Relaxed structures: Sr2ZrSnO6

In Sr2ZrSnO6, every Sn atom was replaced by Nb or Pb. Each began in the structure of Sr2ZrSnO6, and the atoms and the lattice relaxed within its symmetry.

Sr2ZrPbO6 (P4/m), held on the lattice of Sr2ZrSnO6, relaxed in PBEsol (VASP):
{"group": "P4/m", "cell": {"a": 5.71, "c": 4.157}, "sites": [["O", "1a", 0, 0, 0], ["O", "1c", 0.5, 0.5, 0], ["O", "4k", 0.1887, 0.3211, 0.5], ["Pb", "1b", 0, 0, 0.5], ["Sr", "2e", 0, 0.5, 0], ["Zr", "1d", 0.5, 0.5, 0.5]]}
